Relaxed structures: PdCu2Se4

One point defect at a time was put into PdCu2Se4: Se vacancy (next to 3 Cu and 1 Pd); Pd vacancy. The perfect cell has 28 atoms. Its lattice was held, and the atoms relaxed.

PdCu2Se4 (Imma), relaxed in r2SCAN:
{"group": "Imma", "cell": {"a": 7.116, "b": 7.323, "c": 10.635}, "sites": [["Cu", "4c", 0.25, 0.25, 0.25], ["Cu", "4e", 0, 0.25, 0.6397], ["Pd", "4a", 0, 0, 0], ["Se", "8h", 0, 0.0184, 0.2368], ["Se", "8i", 0.2429, 0.25, 0.0071]]}

PdCu2Se4 (Imma), relaxed in PBEsol:
{"group": "Imma", "cell": {"a": 7.042, "b": 7.321, "c": 10.445}, "sites": [["Cu", "4c", 0.25, 0.25, 0.25], ["Cu", "4e", 0, 0.25, 0.6377], ["Pd", "4a", 0, 0, 0], ["Se", "8h", 0, 0.0178, 0.239], ["Se", "8i", 0.2416, 0.25, 0.0096]]}

A neutral Se vacancy (next to 3 Cu and 1 Pd) in PdCu2Se4 (Imma), 28-atom cell, relaxed in r2SCAN:
27
Lattice="-7.1158 0 0 0 -7.3231 0 0 0 10.6354" pbc="T T T"
Pd 0 -0.029 0.021
Se -5.42 -1.891 0.166
Se -1.696 -1.891 0.166
Cu -3.558 -5.369 1.389
Se 0 -0.304 2.514
Cu -5.208 -1.73 2.609
Cu -1.907 -1.73 2.609
Se -3.558 -7.219 2.805
Se -3.558 -3.482 2.798
Cu 0 -5.966 4.115
Se -5.293 -1.83 5.135
Se -1.822 -1.83 5.135
Pd -3.558 -7.321 5.302
Pd -3.558 -3.638 5.312
Se -5.266 -5.491 5.421
Se -1.85 -5.491 5.421
Cu 0 -1.784 6.723
Se -3.558 -7.214 7.853
Se -3.558 -3.758 7.86
Cu -5.33 -5.476 8.011
Cu -1.786 -5.476 8.011
Se 0 -3.781 7.961
Se 0 -7.186 8.118
Cu -3.558 -1.827 9.237
Pd 0 -3.656 10.534
Se -5.426 -5.471 10.564
Se -1.69 -5.471 10.564

A neutral Se vacancy (next to 3 Cu and 1 Pd) in PdCu2Se4 (Imma), 28-atom cell, relaxed in PBEsol:
27
Lattice="-7.0423 0 0 0 -7.3206 0 0 0 10.4453" pbc="T T T"
Pd 0 -0.021 0.008
Se -5.373 -1.881 0.161
Se -1.669 -1.881 0.161
Cu -3.521 -5.369 1.34
Se 0 -0.316 2.483
Cu -5.147 -1.738 2.559
Cu -1.895 -1.738 2.559
Se -3.521 -7.22 2.74
Se -3.521 -3.489 2.733
Cu 0 -6.009 4.094
Se -5.226 -1.832 5.031
Se -1.816 -1.832 5.031
Pd -3.521 -3.641 5.226
Pd -3.521 -0.008 5.22
Se -5.198 -5.496 5.368
Se -1.844 -5.496 5.368
Cu 0 -1.77 6.581
Se -3.521 -7.213 7.738
Se -3.521 -3.747 7.741
Se 0 -3.767 7.786
Se 0 -7.177 7.947
Cu -5.274 -5.466 7.872
Cu -1.769 -5.466 7.872
Cu -3.521 -1.821 9.088
Se -5.382 -5.462 10.348
Se -1.66 -5.462 10.348
Pd 0 -3.642 10.336

A neutral Pd vacancy in PdCu2Se4 (Imma), 28-atom cell, relaxed in r2SCAN:
{"group": "P2/m", "cell": {"a": 7.323, "b": 7.116, "c": 10.635, "beta": 90.0}, "sites": [["Cu", "2m", 0.2153, 0, 0.6475], ["Cu", "2n", 0.2377, 0.5, 0.8566], ["Cu", "4o", 0.2658, 0.2551, 0.2561], ["Pd", "1a", 0, 0, 0], ["Pd", "1f", 0, 0.5, 0.5], ["Pd", "1h", 0.5, 0.5, 0.5], ["Se", "2m", 0.0684, 0, 0.2346], ["Se", "2m", 0.4164, 0, 0.8228], ["Se", "2n", 0.0259, 0.5, 0.2624], ["Se", "2n", 0.4874, 0.5, 0.2629], ["Se", "4o", 0.2505, 0.2534, 0.4993], ["Se", "4o", 0.2655, 0.2253, 0.9752]]}

A neutral Pd vacancy in PdCu2Se4 (Imma), 28-atom cell, relaxed in PBEsol:
{"group": "P2/m", "cell": {"a": 7.321, "b": 7.042, "c": 10.445, "beta": 90.0}, "sites": [["Cu", "2m", 0.2237, 0, 0.6437], ["Cu", "2n", 0.2264, 0.5, 0.8624], ["Cu", "4o", 0.2814, 0.2476, 0.2381], ["Pd", "1a", 0, 0, 0], ["Pd", "1f", 0, 0.5, 0.5], ["Pd", "1h", 0.5, 0.5, 0.5], ["Se", "2m", 0.0605, 0, 0.2358], ["Se", "2m", 0.4419, 0, 0.8086], ["Se", "2n", 0.0401, 0.5, 0.2583], ["Se", "2n", 0.4992, 0.5, 0.2595], ["Se", "4o", 0.2505, 0.2547, 0.4904], ["Se", "4o", 0.2663, 0.2248, 0.9824]]}
